Orthorhombic Fe7Pt8Pd from first principles

This crystal was derived from Fe7Pt8Ni (Cmmm; itself made from FePt by substitution) by replacing Ni by Pd.

Method
We optimised the atoms and lattice with plane-wave PBEsol in VASP, keeping the symmetry. For comparison we relaxed it with the machine-learned potential SevenNet-0.

Computing times, on virtual CPUs of a shared server
Method | k-points | One run
PBEsol (VASP) | 3×3×11 | 3.3 min on 8 CPUs
SevenNet-0 | n/a | under 1 s on 1 CPU
One run is the wall time to compute the 16-atom cell from scratch, at fixed geometry with those k-points, plus any analysis of its bands, orbitals and charges, which differs between methods.

The density of states is a broadened average over interpolated bands, and can be 20% or more from the value at the Fermi level itself. Bulk Fe7Pt8Pd was computed with parallel spins. At its relaxed geometry under PBEsol, the lower of two antiparallel starts ends within 15 meV per magnetic atom, so the true order is left open.

Properties
Property | PBEsol | SevenNet-0
Formation energy (eV/atom) | −0.191 | −0.174
Spin moment per atom (μB) | 1.44 | n/a
Volume per atom (Å³) | 13.59 | 14.03
Bulk modulus (GPa) | n/a | 169
Density of states within 0.4 eV of E_F (states/eV per atom) | 0.83 | n/a

It has no band gap in PBEsol, and the states at the Fermi level are mainly Fe d and Pt d. The force field EAM disagrees on the bulk modulus, giving 225 GPa.

Stability
At 0 K, SevenNet-0 finds a vibration that is very soft or unstable.

Structure
The crystal is orthorhombic, Cmmm (No. 65), with a = 10.781 Å, b = 14.978 Å, c = 2.694 Å. Its sites are Fe 4i (0, 0.2470, 0), 4e (1/4, 1/4, 0), 4g (0.2492, 0, 0), 2a (0, 0, 0); Pd 2b (0, 1/2, 0); Pt 8q (0.1246, 0.1237, 1/2), 8q (0.1266, 0.3693, 1/2).